Relaxed structures: Mg2GeO4

In Mg2GeO4, every O atom was replaced by S or Se. Each began in the structure of Mg2GeO4, and the atoms and the lattice relaxed within its symmetry.

Mg2GeO4 (Fd-3m), relaxed in r2SCAN (VASP):
{"group": "Fd-3m", "origin": 2, "cell": {"a": 8.242}, "sites": [["Ge", "8b", 0.125, 0.125, 0.625], ["Mg", "16c", 0, 0, 0], ["O", "32e", 0.0001, 0.0001, 0.2499]]}

Mg2GeO4 (Fd-3m), relaxed in HSEsol (VASP):
{"group": "Fd-3m", "origin": 2, "cell": {"a": 8.19}, "sites": [["Ge", "8b", 0.125, 0.125, 0.625], ["Mg", "16c", 0, 0, 0], ["O", "32e", 0.0004, 0.0004, 0.7496]]}

Mg2GeO4 (Fd-3m), relaxed in optB88-vdW (SIESTA):
{"group": "Fd-3m", "origin": 2, "cell": {"a": 8.368}, "sites": [["Ge", "8b", 0.125, 0.125, 0.625], ["Mg", "16c", 0, 0, 0], ["O", "32e", 0.0011, 0.0011, 0.2489]]}

Mg2GeS4 (Fd-3m), relaxed in PBEsol (VASP):
{"group": "Fd-3m", "origin": 2, "cell": {"a": 10.266}, "sites": [["Ge", "8b", 0.125, 0.125, 0.625], ["Mg", "16c", 0, 0, 0], ["S", "32e", 0.0018, 0.0018, 0.2482]]}

Mg2GeS4 (Fd-3m), relaxed in HSEsol (VASP):
{"group": "Fd-3m", "origin": 2, "cell": {"a": 10.214}, "sites": [["Ge", "8b", 0.125, 0.125, 0.625], ["Mg", "16c", 0, 0, 0], ["S", "32e", 0.0012, 0.0012, 0.2488]]}

Mg2GeS4 (Fd-3m), relaxed in HSE06 (VASP):
{"group": "Fd-3m", "origin": 2, "cell": {"a": 10.282}, "sites": [["Ge", "8b", 0.125, 0.125, 0.625], ["Mg", "16c", 0, 0, 0], ["S", "32e", 0.0012, 0.0012, 0.2488]]}

Mg2GeS4 (Fd-3m), relaxed in optB88-vdW (SIESTA):
{"group": "Fd-3m", "origin": 2, "cell": {"a": 10.445}, "sites": [["Ge", "8b", 0.125, 0.125, 0.625], ["Mg", "16c", 0, 0, 0], ["S", "32e", 0.0034, 0.0034, 0.2466]]}

Mg2GeSe4 (Fd-3m), relaxed in PBEsol (VASP):
{"group": "Fd-3m", "origin": 2, "cell": {"a": 10.856}, "sites": [["Ge", "8b", 0.125, 0.125, 0.625], ["Mg", "16c", 0, 0, 0], ["Se", "32e", 0.0035, 0.0035, 0.2465]]}

Mg2GeSe4 (Fd-3m), relaxed in HSE06 (VASP):
{"group": "Fd-3m", "origin": 2, "cell": {"a": 10.853}, "sites": [["Ge", "8b", 0.125, 0.125, 0.625], ["Mg", "16c", 0, 0, 0], ["Se", "32e", 0.0022, 0.0022, 0.2478]]}

Mg2GeSe4 (Fd-3m), relaxed in optB88-vdW (SIESTA):
{"group": "Fd-3m", "origin": 2, "cell": {"a": 11.067}, "sites": [["Ge", "8b", 0.125, 0.125, 0.625], ["Mg", "16c", 0, 0, 0], ["Se", "32e", 0.0049, 0.0049, 0.2451]]}
